Relaxed structures: Cl3F

Hydrostatic pressure was applied to Cl3F. The atoms and the lattice relaxed at each pressure.

Cl3F (Cmc21), relaxed in rVV10 (our DFT code):
{"group": "Cmc2_1", "cell": {"a": 6.56, "b": 7.901, "c": 7.198}, "sites": [["Cl", "4a", 0, 0.0236, 0.0105], ["Cl", "4a", 0, 0.2772, 0.9373], ["Cl", "4a", 0, 0.3146, 0.596], ["F", "4a", 0, 0.3664, 0.3557]]}

Cl3F (Cmc21), relaxed in r2SCAN+D3(BJ) (our DFT code):
{"group": "Cmc2_1", "cell": {"a": 6.646, "b": 7.941, "c": 7.307}, "sites": [["Cl", "4a", 0, 0.0327, 0.0052], ["Cl", "4a", 0, 0.278, 0.9339], ["Cl", "4a", 0, 0.3149, 0.5946], ["F", "4a", 0, 0.3609, 0.3658]]}

Cl3F (Cmc21), relaxed in LDA (GPAW):
{"group": "Cmc2_1", "cell": {"a": 6.251, "b": 7.503, "c": 6.843}, "sites": [["Cl", "4a", 0, 0.0114, 0.016], ["Cl", "4a", 0, 0.278, 0.9367], ["Cl", "4a", 0, 0.314, 0.599], ["F", "4a", 0, 0.365, 0.3479]]}

Cl3F (Cmc21), relaxed in PBEsol+D3 (SIESTA):
{"group": "Cmc2_1", "cell": {"a": 6.321, "b": 7.662, "c": 7.001}, "sites": [["Cl", "4a", 0, 0.0086, 0.0116], ["Cl", "4a", 0, 0.2732, 0.9349], ["Cl", "4a", 0, 0.3143, 0.6006], ["F", "4a", 0, 0.3711, 0.3524]]}

Cl3F (Cmc21), at 2 GPa, relaxed in HSE06+D3 (VASP):
{"group": "Cmc2_1", "cell": {"a": 6.396, "b": 7.931, "c": 7.11}, "sites": [["Cl", "4a", 0, 0.0407, 0.0083], ["Cl", "4a", 0, 0.2815, 0.9417], ["Cl", "4a", 0, 0.3154, 0.5899], ["F", "4a", 0, 0.3536, 0.3596]]}

Cl3F (Cmc21), at 2 GPa, relaxed in rVV10 (our DFT code):
{"group": "Cmc2_1", "cell": {"a": 6.19, "b": 7.689, "c": 6.953}, "sites": [["Cl", "4a", 0, 0.0212, 0.0159], ["Cl", "4a", 0, 0.283, 0.9413], ["Cl", "4a", 0, 0.3145, 0.598], ["F", "4a", 0, 0.3609, 0.3444]]}

Cl3F (Cmc21), at 2 GPa, relaxed in r2SCAN+D3(BJ) (our DFT code):
{"group": "Cmc2_1", "cell": {"a": 6.209, "b": 7.669, "c": 6.984}, "sites": [["Cl", "4a", 0, 0.0281, 0.012], ["Cl", "4a", 0, 0.2833, 0.9386], ["Cl", "4a", 0, 0.3147, 0.5964], ["F", "4a", 0, 0.356, 0.3524]]}

Cl3F (Cmc21), at 2 GPa, relaxed in LDA (GPAW):
{"group": "Cmc2_1", "cell": {"a": 5.962, "b": 7.368, "c": 6.673}, "sites": [["Cl", "4a", 0, 0.0106, 0.0203], ["Cl", "4a", 0, 0.2832, 0.9403], ["Cl", "4a", 0, 0.3139, 0.6003], ["F", "4a", 0, 0.3594, 0.3385]]}

Cl3F (Cmc21), at 2 GPa, relaxed in PBEsol+D3 (SIESTA):
{"group": "Cmc2_1", "cell": {"a": 6.034, "b": 7.505, "c": 6.791}, "sites": [["Cl", "4a", 0, 0.0086, 0.0179], ["Cl", "4a", 0, 0.2798, 0.9398], ["Cl", "4a", 0, 0.3138, 0.6012], ["F", "4a", 0, 0.3636, 0.3406]]}

Cl3F (Cmc21), at 4 GPa, relaxed in HSE06+D3 (VASP):
{"group": "Cmc2_1", "cell": {"a": 6.111, "b": 7.695, "c": 6.917}, "sites": [["Cl", "4a", 0, 0.0362, 0.0103], ["Cl", "4a", 0, 0.2846, 0.9427], ["Cl", "4a", 0, 0.3162, 0.5928], ["F", "4a", 0, 0.3531, 0.3537]]}

Cl3F (Cmc21), at 4 GPa, relaxed in rVV10 (our DFT code):
{"group": "Cmc2_1", "cell": {"a": 5.99, "b": 7.556, "c": 6.821}, "sites": [["Cl", "4a", 0, 0.0189, 0.0185], ["Cl", "4a", 0, 0.2862, 0.9429], ["Cl", "4a", 0, 0.3146, 0.5999], ["F", "4a", 0, 0.3584, 0.3382]]}

Cl3F (Cmc21), at 4 GPa, relaxed in r2SCAN+D3(BJ) (our DFT code):
{"group": "Cmc2_1", "cell": {"a": 5.993, "b": 7.516, "c": 6.828}, "sites": [["Cl", "4a", 0, 0.0246, 0.015], ["Cl", "4a", 0, 0.2858, 0.9403], ["Cl", "4a", 0, 0.3148, 0.5983], ["F", "4a", 0, 0.3542, 0.3459]]}

Cl3F (Cmc21), at 4 GPa, relaxed in LDA (GPAW):
{"group": "Cmc2_1", "cell": {"a": 5.79, "b": 7.271, "c": 6.573}, "sites": [["Cl", "4a", 0, 0.0092, 0.0226], ["Cl", "4a", 0, 0.2863, 0.9422], ["Cl", "4a", 0, 0.3143, 0.6018], ["F", "4a", 0, 0.3568, 0.3329]]}

Cl3F (Cmc21), at 4 GPa, relaxed in PBEsol+D3 (SIESTA):
{"group": "Cmc2_1", "cell": {"a": 5.857, "b": 7.396, "c": 6.668}, "sites": [["Cl", "4a", 0, 0.0079, 0.0208], ["Cl", "4a", 0, 0.2839, 0.9422], ["Cl", "4a", 0, 0.314, 0.6026], ["F", "4a", 0, 0.3603, 0.3339]]}

Cl3F (Cmc21), at 6 GPa, relaxed in HSE06+D3 (VASP):
{"group": "Cmc2_1", "cell": {"a": 5.929, "b": 7.537, "c": 6.79}, "sites": [["Cl", "4a", 0, 0.0338, 0.012], ["Cl", "4a", 0, 0.2873, 0.9431], ["Cl", "4a", 0, 0.3163, 0.5951], ["F", "4a", 0, 0.3515, 0.3494]]}

Cl3F (Cmc21), at 6 GPa, relaxed in rVV10 (our DFT code):
{"group": "Cmc2_1", "cell": {"a": 5.848, "b": 7.455, "c": 6.725}, "sites": [["Cl", "4a", 0, 0.0169, 0.0204], ["Cl", "4a", 0, 0.2885, 0.9438], ["Cl", "4a", 0, 0.3147, 0.6018], ["F", "4a", 0, 0.3566, 0.3336]]}

Cl3F (Cmc21), at 6 GPa, relaxed in r2SCAN+D3(BJ) (our DFT code):
{"group": "Cmc2_1", "cell": {"a": 5.845, "b": 7.405, "c": 6.722}, "sites": [["Cl", "4a", 0, 0.0218, 0.017], ["Cl", "4a", 0, 0.2876, 0.9413], ["Cl", "4a", 0, 0.315, 0.6], ["F", "4a", 0, 0.353, 0.3412]]}

Cl3F (Cmc21), at 6 GPa, relaxed in LDA (GPAW):
{"group": "Cmc2_1", "cell": {"a": 5.666, "b": 7.197, "c": 6.496}, "sites": [["Cl", "4a", 0, 0.0078, 0.0243], ["Cl", "4a", 0, 0.2885, 0.9435], ["Cl", "4a", 0, 0.3147, 0.6032], ["F", "4a", 0, 0.3551, 0.3285]]}

Cl3F (Cmc21), at 6 GPa, relaxed in PBEsol+D3 (SIESTA):
{"group": "Cmc2_1", "cell": {"a": 5.728, "b": 7.311, "c": 6.577}, "sites": [["Cl", "4a", 0, 0.007, 0.0232], ["Cl", "4a", 0, 0.2868, 0.9438], ["Cl", "4a", 0, 0.314, 0.6038], ["F", "4a", 0, 0.3576, 0.3287]]}

Cl3F (Cmc21), at 8 GPa, relaxed in HSE06+D3 (VASP):
{"group": "Cmc2_1", "cell": {"a": 5.795, "b": 7.42, "c": 6.693}, "sites": [["Cl", "4a", 0, 0.0317, 0.0131], ["Cl", "4a", 0, 0.2892, 0.9433], ["Cl", "4a", 0, 0.3164, 0.5971], ["F", "4a", 0, 0.3505, 0.3459]]}

Cl3F (Cmc21), at 8 GPa, relaxed in rVV10 (our DFT code):
{"group": "Cmc2_1", "cell": {"a": 5.737, "b": 7.374, "c": 6.649}, "sites": [["Cl", "4a", 0, 0.0153, 0.0218], ["Cl", "4a", 0, 0.2903, 0.9445], ["Cl", "4a", 0, 0.3147, 0.6035], ["F", "4a", 0, 0.3552, 0.3298]]}

Cl3F (Cmc21), at 8 GPa, relaxed in r2SCAN+D3(BJ) (our DFT code):
{"group": "Cmc2_1", "cell": {"a": 5.731, "b": 7.317, "c": 6.639}, "sites": [["Cl", "4a", 0, 0.0195, 0.0186], ["Cl", "4a", 0, 0.289, 0.9419], ["Cl", "4a", 0, 0.3151, 0.6016], ["F", "4a", 0, 0.352, 0.3374]]}

Cl3F (Cmc21), at 8 GPa, relaxed in LDA (GPAW):
{"group": "Cmc2_1", "cell": {"a": 5.568, "b": 7.132, "c": 6.434}, "sites": [["Cl", "4a", 0, 0.0066, 0.0256], ["Cl", "4a", 0, 0.2906, 0.9444], ["Cl", "4a", 0, 0.3148, 0.6047], ["F", "4a", 0, 0.3535, 0.3248]]}

Cl3F (Cmc21), at 8 GPa, relaxed in PBEsol+D3 (SIESTA):
{"group": "Cmc2_1", "cell": {"a": 5.623, "b": 7.241, "c": 6.507}, "sites": [["Cl", "4a", 0, 0.0057, 0.0247], ["Cl", "4a", 0, 0.2888, 0.9449], ["Cl", "4a", 0, 0.3143, 0.6051], ["F", "4a", 0, 0.3564, 0.3247]]}
